Relaxed structures: Hf2SnGeO8

In Hf2SnGeO8, every Sn atom was replaced by Si, Ti or Zr. Each began in the structure of Hf2SnGeO8, and the atoms and the lattice relaxed within its symmetry.

Hf2TiGeO8 (P2/m), relaxed in PBEsol (VASP):
{"group": "P2/m", "cell": {"a": 4.665, "b": 3.069, "c": 9.333, "beta": 90.86}, "sites": [["Ge", "1h", 0.5, 0.5, 0.5], ["Hf", "2m", 0.0014, 0, 0.2537], ["O", "2m", 0.3111, 0, 0.0936], ["O", "2m", 0.3164, 0, 0.5929], ["O", "2n", 0.2021, 0.5, 0.8489], ["O", "2n", 0.2113, 0.5, 0.3577], ["Ti", "1e", 0.5, 0.5, 0]]}

Hf2ZrGeO8 (P2/m), relaxed in PBEsol (VASP):
{"group": "P2/m", "cell": {"a": 4.717, "b": 3.152, "c": 9.464, "beta": 90.86}, "sites": [["Ge", "1h", 0.5, 0.5, 0.5], ["Hf", "2m", 0.0037, 0, 0.2627], ["O", "2m", 0.2995, 0, 0.1001], ["O", "2m", 0.3164, 0, 0.5908], ["O", "2n", 0.1889, 0.5, 0.8373], ["O", "2n", 0.2157, 0.5, 0.3617], ["Zr", "1e", 0.5, 0.5, 0]]}

Hf2TiGeO8 (P2/m), held on the lattice of Hf2SnGeO8, relaxed in PBEsol (VASP):
{"group": "P2/m", "cell": {"a": 4.71, "b": 3.129, "c": 9.457, "beta": 90.95}, "sites": [["Ge", "1h", 0.5, 0.5, 0.5], ["Hf", "2m", 0.0014, 0, 0.2538], ["O", "2m", 0.3128, 0, 0.0931], ["O", "2m", 0.3153, 0, 0.5924], ["O", "2n", 0.1993, 0.5, 0.8479], ["O", "2n", 0.2111, 0.5, 0.3565], ["Ti", "1e", 0.5, 0.5, 0]]}
